CaScSiH (P-6m2)

CaScSiH was modelled from CaAlSiH (P3m1) by replacing Al by Sc.

Quantum ESPRESSO relaxed the cell in PBEsol, with GBRV 1.5 ultrasoft PBEsol pseudopotentials, cutoffs of 50 Ry for the orbitals and 400 Ry for the density, and Gaussian smearing of 0.1 eV. A copy was also relaxed with the machine-learned potential PET-MAD-S 1.6, r2SCAN (VASP) and PBE (VASP).

Computing times, on virtual CPUs of a shared server
Method | k-points | One run
PBEsol (Quantum ESPRESSO) | 11×11×9 | 2.6 min on 1 CPU
PBE (VASP) | 11×11×9 | not given
r2SCAN (VASP) | 11×11×9 | not given
PET-MAD-S 1.6 | n/a | under 1 s on 1 CPU
One run is the wall time to compute the 4-atom cell from scratch, at fixed geometry with those k-points, plus any analysis of its bands, orbitals and charges, which differs between methods.

The density of states is a broadened average over interpolated bands, and can be 20% or more from the value at the Fermi level itself.

The crystal is hexagonal (P-6m2). Its primitive cell in JSON:
{"lattice_angstrom": [[4.4996, 0.0, 0.0], [-2.2498, 3.8968, 0.0], [0.0, 0.0, 4.2264]], "species": ["H", "Sc", "Si", "Ca"], "fractional": [[0.6667, 0.3333, 0.0267], [0.6667, 0.3333, 0.5267], [0.3333, 0.6667, 0.5267], [0.0, 0.0, 0.0267]]}

Property | PBEsol | PET-MAD-S 1.6 | r2SCAN | PBE
Formation energy (eV/atom) | −0.477 | −0.512 | n/a | −0.431
Volume per atom (Å³) | 18.53 | 19.38 | 19.27 | 19.25
Bulk modulus (GPa) | 59 | 58 | n/a | n/a
Density of states at E_F (states/eV per atom) | 0.14 | n/a | 0.08 | 0.13
Shear modulus (GPa) | 26 | 29 | n/a | n/a
Debye temperature from elasticity (K) | 404 | 422 | n/a | n/a
Highest phonon at Γ (cm⁻¹) | 1115 | 998 | n/a | n/a

It has no band gap in PBEsol.

At 0 K, PBEsol finds no imaginary vibration at the zone centre.